Relaxed structures: HfO2

In HfO2, every Hf atom was replaced by Ti or Nb. Each began in the structure of HfO2, and the atoms and the lattice relaxed within its symmetry.

TiO2 (P42/mnm), held on the lattice of HfO2, relaxed in PBE:
{"group": "P4_2/mnm", "cell": {"a": 4.881, "c": 3.238}, "sites": [["O", "4g", 0.1864, 0.8136, 0], ["Ti", "2b", 0, 0, 0.5]]}

TiO2 (P42/mnm), held on the lattice of HfO2, relaxed in r2SCAN:
{"group": "P4_2/mnm", "cell": {"a": 4.838, "c": 3.22}, "sites": [["O", "4g", 0.1876, 0.8124, 0], ["Ti", "2b", 0, 0, 0.5]]}
